Relaxed structures: Si5C7

Hydrostatic pressure was applied to Si5C7. The atoms and the lattice relaxed at each pressure.

Si5C7 (Amm2), unstable to distortion according to a learned potential, relaxed in r2SCAN+rVV10 (VASP):
{"group": "Amm2", "cell": {"a": 6.822, "b": 2.847, "c": 16.44}, "sites": [["C", "2a", 0, 0, 0.1306], ["C", "2a", 0, 0, 0.3266], ["C", "2a", 0, 0, 0.7913], ["C", "2b", 0.5, 0, 0.5402], ["C", "2b", 0.5, 0, 0.6287], ["C", "2b", 0.5, 0, 0.9064], ["C", "2b", 0.5, 0, 0.9947], ["Si", "2a", 0, 0, 0.0275], ["Si", "2a", 0, 0, 0.4329], ["Si", "2a", 0, 0, 0.6858], ["Si", "2b", 0.5, 0, 0.1937], ["Si", "2b", 0.5, 0, 0.3415]]}

Si5C7 (Amm2), unstable to distortion according to a learned potential, relaxed in rev-vdW-DF2 (VASP):
{"group": "Amm2", "cell": {"a": 6.541, "b": 2.864, "c": 16.543}, "sites": [["C", "2a", 0, 0, 0.1234], ["C", "2a", 0, 0, 0.3193], ["C", "2a", 0, 0, 0.7841], ["C", "2b", 0.5, 0, 0.0022], ["C", "2b", 0.5, 0, 0.5472], ["C", "2b", 0.5, 0, 0.6354], ["C", "2b", 0.5, 0, 0.9141], ["Si", "2a", 0, 0, 0.0203], ["Si", "2a", 0, 0, 0.4255], ["Si", "2a", 0, 0, 0.6786], ["Si", "2b", 0.5, 0, 0.2003], ["Si", "2b", 0.5, 0, 0.3495]]}

Si5C7 (Amm2), unstable to distortion according to a learned potential, relaxed in LDA (CP2K):
{"group": "Amm2", "cell": {"a": 6.378, "b": 2.825, "c": 16.372}, "sites": [["C", "2a", 0, 0, 0.2175], ["C", "2a", 0, 0, 0.6827], ["C", "2a", 0, 0, 0.8783], ["C", "2b", 0.5, 0, 0.0842], ["C", "2b", 0.5, 0, 0.3627], ["C", "2b", 0.5, 0, 0.4514], ["C", "2b", 0.5, 0, 0.9957], ["Si", "2a", 0, 0, 0.3231], ["Si", "2a", 0, 0, 0.5764], ["Si", "2a", 0, 0, 0.9814], ["Si", "2b", 0.5, 0, 0.6488], ["Si", "2b", 0.5, 0, 0.7979]]}

Si5C7 (Amm2), at 0.5 GPa, relaxed in r2SCAN+rVV10 (VASP):
{"group": "Amm2", "cell": {"a": 6.697, "b": 2.847, "c": 16.434}, "sites": [["C", "2a", 0, 0, 0.2133], ["C", "2a", 0, 0, 0.6779], ["C", "2a", 0, 0, 0.8739], ["C", "2b", 0.5, 0, 0.0007], ["C", "2b", 0.5, 0, 0.0891], ["C", "2b", 0.5, 0, 0.3668], ["C", "2b", 0.5, 0, 0.4553], ["Si", "2a", 0, 0, 0.3189], ["Si", "2a", 0, 0, 0.5716], ["Si", "2a", 0, 0, 0.977], ["Si", "2b", 0.5, 0, 0.6538], ["Si", "2b", 0.5, 0, 0.8018]]}

Si5C7 (Amm2), at 0.5 GPa, relaxed in rev-vdW-DF2 (VASP):
{"group": "Amm2", "cell": {"a": 6.435, "b": 2.862, "c": 16.542}, "sites": [["C", "2a", 0, 0, 0.2169], ["C", "2a", 0, 0, 0.6817], ["C", "2a", 0, 0, 0.8776], ["C", "2b", 0.5, 0, 0.0849], ["C", "2b", 0.5, 0, 0.3636], ["C", "2b", 0.5, 0, 0.4519], ["C", "2b", 0.5, 0, 0.9967], ["Si", "2a", 0, 0, 0.3224], ["Si", "2a", 0, 0, 0.5755], ["Si", "2a", 0, 0, 0.9806], ["Si", "2b", 0.5, 0, 0.6494], ["Si", "2b", 0.5, 0, 0.7988]]}

Si5C7 (Amm2), at 0.5 GPa, relaxed in LDA (CP2K):
{"group": "Amm2", "cell": {"a": 6.292, "b": 2.823, "c": 16.369}, "sites": [["C", "2a", 0, 0, 0.2176], ["C", "2a", 0, 0, 0.6828], ["C", "2a", 0, 0, 0.8784], ["C", "2b", 0.5, 0, 0.0842], ["C", "2b", 0.5, 0, 0.3626], ["C", "2b", 0.5, 0, 0.4513], ["C", "2b", 0.5, 0, 0.9956], ["Si", "2a", 0, 0, 0.3231], ["Si", "2a", 0, 0, 0.5765], ["Si", "2a", 0, 0, 0.9814], ["Si", "2b", 0.5, 0, 0.6486], ["Si", "2b", 0.5, 0, 0.7978]]}

Si5C7 (Amm2), at 1 GPa, relaxed in r2SCAN+rVV10 (VASP):
{"group": "Amm2", "cell": {"a": 6.6, "b": 2.845, "c": 16.43}, "sites": [["C", "2a", 0, 0, 0.1247], ["C", "2a", 0, 0, 0.3207], ["C", "2a", 0, 0, 0.7852], ["C", "2b", 0.5, 0, 0.0008], ["C", "2b", 0.5, 0, 0.5461], ["C", "2b", 0.5, 0, 0.6347], ["C", "2b", 0.5, 0, 0.9123], ["Si", "2a", 0, 0, 0.0216], ["Si", "2a", 0, 0, 0.427], ["Si", "2a", 0, 0, 0.6797], ["Si", "2b", 0.5, 0, 0.1995], ["Si", "2b", 0.5, 0, 0.3477]]}

Si5C7 (Amm2), at 1 GPa, relaxed in rev-vdW-DF2 (VASP):
{"group": "Amm2", "cell": {"a": 6.349, "b": 2.86, "c": 16.539}, "sites": [["C", "2a", 0, 0, 0.1219], ["C", "2a", 0, 0, 0.3178], ["C", "2a", 0, 0, 0.7826], ["C", "2b", 0.5, 0, 0.0038], ["C", "2b", 0.5, 0, 0.5485], ["C", "2b", 0.5, 0, 0.6369], ["C", "2b", 0.5, 0, 0.9156], ["Si", "2a", 0, 0, 0.019], ["Si", "2a", 0, 0, 0.424], ["Si", "2a", 0, 0, 0.6771], ["Si", "2b", 0.5, 0, 0.2017], ["Si", "2b", 0.5, 0, 0.3511]]}

Si5C7 (Amm2), at 1 GPa, relaxed in LDA (CP2K):
{"group": "Amm2", "cell": {"a": 6.219, "b": 2.821, "c": 16.366}, "sites": [["C", "2a", 0, 0, 0.2175], ["C", "2a", 0, 0, 0.6826], ["C", "2a", 0, 0, 0.8783], ["C", "2b", 0.5, 0, 0.0843], ["C", "2b", 0.5, 0, 0.3627], ["C", "2b", 0.5, 0, 0.4515], ["C", "2b", 0.5, 0, 0.9957], ["Si", "2a", 0, 0, 0.323], ["Si", "2a", 0, 0, 0.5764], ["Si", "2a", 0, 0, 0.9812], ["Si", "2b", 0.5, 0, 0.6487], ["Si", "2b", 0.5, 0, 0.798]]}

Si5C7 (Amm2), at 1.5 GPa, relaxed in r2SCAN+rVV10 (VASP):
{"group": "Amm2", "cell": {"a": 6.51, "b": 2.843, "c": 16.427}, "sites": [["C", "2a", 0, 0, 0.2161], ["C", "2a", 0, 0, 0.6805], ["C", "2a", 0, 0, 0.8765], ["C", "2b", 0.5, 0, 0.0865], ["C", "2b", 0.5, 0, 0.3641], ["C", "2b", 0.5, 0, 0.4528], ["C", "2b", 0.5, 0, 0.998], ["Si", "2a", 0, 0, 0.3216], ["Si", "2a", 0, 0, 0.5742], ["Si", "2a", 0, 0, 0.9795], ["Si", "2b", 0.5, 0, 0.651], ["Si", "2b", 0.5, 0, 0.7993]]}

Si5C7 (Amm2), at 1.5 GPa, relaxed in rev-vdW-DF2 (VASP):
{"group": "Amm2", "cell": {"a": 6.276, "b": 2.858, "c": 16.535}, "sites": [["C", "2a", 0, 0, 0.2174], ["C", "2a", 0, 0, 0.6821], ["C", "2a", 0, 0, 0.878], ["C", "2b", 0.5, 0, 0.0845], ["C", "2b", 0.5, 0, 0.3631], ["C", "2b", 0.5, 0, 0.4516], ["C", "2b", 0.5, 0, 0.9962], ["Si", "2a", 0, 0, 0.3229], ["Si", "2a", 0, 0, 0.5759], ["Si", "2a", 0, 0, 0.9809], ["Si", "2b", 0.5, 0, 0.6489], ["Si", "2b", 0.5, 0, 0.7984]]}

Si5C7 (Amm2), at 1.5 GPa, relaxed in LDA (CP2K):
{"group": "Amm2", "cell": {"a": 6.154, "b": 2.819, "c": 16.363}, "sites": [["C", "2a", 0, 0, 0.2174], ["C", "2a", 0, 0, 0.6825], ["C", "2a", 0, 0, 0.8782], ["C", "2b", 0.5, 0, 0.0844], ["C", "2b", 0.5, 0, 0.3628], ["C", "2b", 0.5, 0, 0.4516], ["C", "2b", 0.5, 0, 0.9958], ["Si", "2a", 0, 0, 0.3229], ["Si", "2a", 0, 0, 0.5763], ["Si", "2a", 0, 0, 0.981], ["Si", "2b", 0.5, 0, 0.6488], ["Si", "2b", 0.5, 0, 0.7981]]}
